Tetragonal ScTiIr2 from first principles

This crystal was built from ScTiCo2 (P4/mmm) by replacing Co by Ni, then replacing Ni by Ir.

How was it computed?
The geometry is from PBEsol (VASP, 500 eV cutoff) under symmetry constraints. Single-point runs followed with the hybrid HSE06 (VASP). Values from the machine-learned potential PET-OMat-S and r2SCAN (VASP) follow a separate relaxation.

Computing times, on virtual CPUs of a shared AMD EPYC server
Method | k-points | One run
PBEsol (VASP) | 13×13×6 | 77 s on 1 CPU
r2SCAN-L (VASP) | 13×13×6 | 3.1 min on 1 CPU
r2SCAN (VASP) | 13×13×6 | 2.6 min on 2 CPUs
HSE06 (VASP) | 10×10×6 | 10 min on 16 CPUs
RPA@r2SCAN (VASP) | n/a | 30 min on 16 CPUs
PET-OMat-S | n/a | under 1 s on 1 CPU
One run is the wall time to compute the 4-atom cell from scratch, at fixed geometry with those k-points, plus any analysis of its bands, orbitals and charges, which differs between methods. HSE06 (VASP) takes its exact exchange from every second k-point along each axis. The RPA's time for a cell covers about twenty starts of its program, on the primitive cell and several k-meshes, which count as one run.

The Fermi velocity is from interpolated bands, which at times puts it 10 to 20% too low. HSE06 tends to make a metal's bands too wide and its moments too large, so a GGA is often nearer to measurement. The density of states is a broadened average over interpolated bands, and can be 20% or more from the value at the Fermi level itself.

Where are the atoms?
data_ScTiIr2
_symmetry_space_group_name_H-M 'P4/mmm'
_symmetry_Int_Tables_number 123
_cell_length_a 3.009
_cell_length_b 3.009
_cell_length_c 6.841
_cell_angle_alpha 90
_cell_angle_beta 90
_cell_angle_gamma 90
loop_
_atom_site_label
_atom_site_fract_x
_atom_site_fract_y
_atom_site_fract_z
Sc1 0 0 0
Ti1 0 0 0.5
Ir1 0.5 0.5 0.2702

What does the calculation predict?
Formation energy (eV/atom): PBEsol gives −0.935, PET-OMat-S gives −0.942, r2SCAN gives −1.054
Volume per atom (Å³): PBEsol gives 15.49, PET-OMat-S gives 16.10, r2SCAN gives 15.88
Bulk modulus (GPa): PET-OMat-S gives 178
Density of states at E_F (states/eV per atom): PBEsol gives 0.56, HSE06 gives 0.29, r2SCAN gives 0.55
Mean Fermi velocity (10⁵ m/s): PBEsol gives 4.3, HSE06 gives 7.4, r2SCAN gives 4.2

It has no band gap in PBEsol, and the states at the Fermi level are mainly Ti d and Ir d. It has none in HSE06 either.

What is known of its stability?
At 0 K, PET-OMat-S finds no imaginary vibration in a supercell of 16 atoms. The RPA's numerical error is about 5 meV per atom in a crystal with a clear gap and 15 in one without, or at times three times that, so it doesn't resolve smaller differences. In RPA@r2SCAN (VASP), at the PBEsol geometry and so with some strain energy, this crystal's formation energy from the elements is −0.973 eV/atom.